Relaxed structures: Ga4Al2P3Sb3

The Al and Ga atoms of Ga4Al2P3Sb3 were arranged in different patterns on the sites that they share. All patterns used one cell of 12 atoms with 6 of these sites, and the atoms and the lattice relaxed.

Ga4Al2P3Sb3 (P-4m2), P-4m2 order with 44% unlike pairs, relaxed in PBE (Quantum ESPRESSO):
{"group": "P-4m2", "cell": {"a": 4.139, "c": 17.587}, "sites": [["Al", "2g", 0, 0.5, 0.2408], ["Ga", "2g", 0, 0.5, 0.5745], ["Ga", "2g", 0, 0.5, 0.9078], ["P", "1c", 0.5, 0.5, 0.5], ["P", "2f", 0.5, 0.5, 0.1675], ["Sb", "1a", 0, 0, 0], ["Sb", "2e", 0, 0, 0.3334]]}

Ga4Al2P3Sb3 (P-4m2), P-4m2 order with 44% unlike pairs, relaxed in LDA (VASP):
{"group": "P-4m2", "cell": {"a": 4.061, "c": 17.259}, "sites": [["Al", "2g", 0, 0.5, 0.2405], ["Ga", "2g", 0, 0.5, 0.574], ["Ga", "2g", 0, 0.5, 0.9083], ["P", "1c", 0.5, 0.5, 0.5], ["P", "2f", 0.5, 0.5, 0.1663], ["Sb", "1a", 0, 0, 0], ["Sb", "2e", 0, 0, 0.3344]]}

Ga4Al2P3Sb3 (Pmm2), relaxed in LDA (VASP):
{"group": "Pmm2", "cell": {"a": 4.058, "b": 4.064, "c": 17.259}, "sites": [["Al", "1c", 0.5, 0, 0.0939], ["Al", "1c", 0.5, 0, 0.7595], ["Ga", "1b", 0, 0.5, 0.2426], ["Ga", "1b", 0, 0.5, 0.574], ["Ga", "1b", 0, 0.5, 0.9082], ["Ga", "1c", 0.5, 0, 0.426], ["P", "1d", 0.5, 0.5, 0.1679], ["P", "1d", 0.5, 0.5, 0.4998], ["P", "1d", 0.5, 0.5, 0.8335], ["Sb", "1a", 0, 0, 0.3342], ["Sb", "1a", 0, 0, 0.6655], ["Sb", "1a", 0, 0, 0.9998]]}

Ga4Al2P3Sb3 (P-4m2), P-4m2 order with 22% unlike pairs, relaxed in PBE (Quantum ESPRESSO):
{"group": "P-4m2", "cell": {"a": 4.139, "c": 17.591}, "sites": [["Al", "2g", 0, 0.5, 0.4074], ["Ga", "2g", 0, 0.5, 0.0746], ["Ga", "2g", 0, 0.5, 0.7412], ["P", "1b", 0.5, 0.5, 0], ["P", "2f", 0.5, 0.5, 0.3341], ["Sb", "1d", 0, 0, 0.5], ["Sb", "2e", 0, 0, 0.1667]]}
